Relaxed structures: MgSm2IrO6

Films of MgSm2IrO6 with (010) faces were cut to different thicknesses. Each has the bulk's composition, and bare surfaces. The in-plane lattice was held at the bulk's, and all atoms relaxed.

MgSm2IrO6 (P21/c), spin-polarized, relaxed in PBEsol (doubtful):
{"group": "P2_1/c", "cell": {"a": 5.406, "b": 5.602, "c": 9.398, "beta": 124.94}, "sites": [["Ir", "2d", 0.5, 0, 0.5], ["Mg", "2a", 0, 0, 0], ["O", "4e", 0.1503, 0.6934, 0.953], ["O", "4e", 0.2568, 0.2033, 0.9476], ["O", "4e", 0.3493, 0.5298, 0.7522], ["Sm", "4e", 0.2344, 0.5579, 0.2477]]}

The (010) surface of MgSm2IrO6 (P21/c), 8.4 Å film, spin-polarized, relaxed in PBEsol:
30
Lattice="5.406 -0.0007 0 -0.0227 7.7046 0 0 0 20.8803" pbc="T T F"
O 1.724 3.559 6.707
O 1.988 0.006 6.753
O 4.922 1.866 7.293
Sm 2.627 5.702 7.47
Mg 0.179 0 7.619
Ir 0.076 3.68 7.683
Sm 2.709 1.795 7.831
O 0.373 5.688 7.804
O 3.755 4.072 8.681
O 3.781 7.271 8.797
O 1.059 0.353 9.38
O 0.915 3.668 9.426
Sm 5.33 5.803 10.119
O 3.172 1.911 10.249
Ir 2.703 0 10.44
Mg 2.692 3.852 10.44
O 2.211 5.793 10.631
Sm 0.053 1.901 10.761
O 4.469 4.036 11.454
O 4.325 7.351 11.501
O 1.602 0.433 12.083
O 1.628 3.632 12.199
Sm 2.675 5.909 13.049
O 5.011 2.016 13.077
Ir 5.307 4.024 13.197
Mg 5.227 -0.001 13.262
Sm 2.756 2.002 13.41
O 0.462 5.837 13.587
O 3.396 7.698 14.127
O 3.659 4.145 14.173
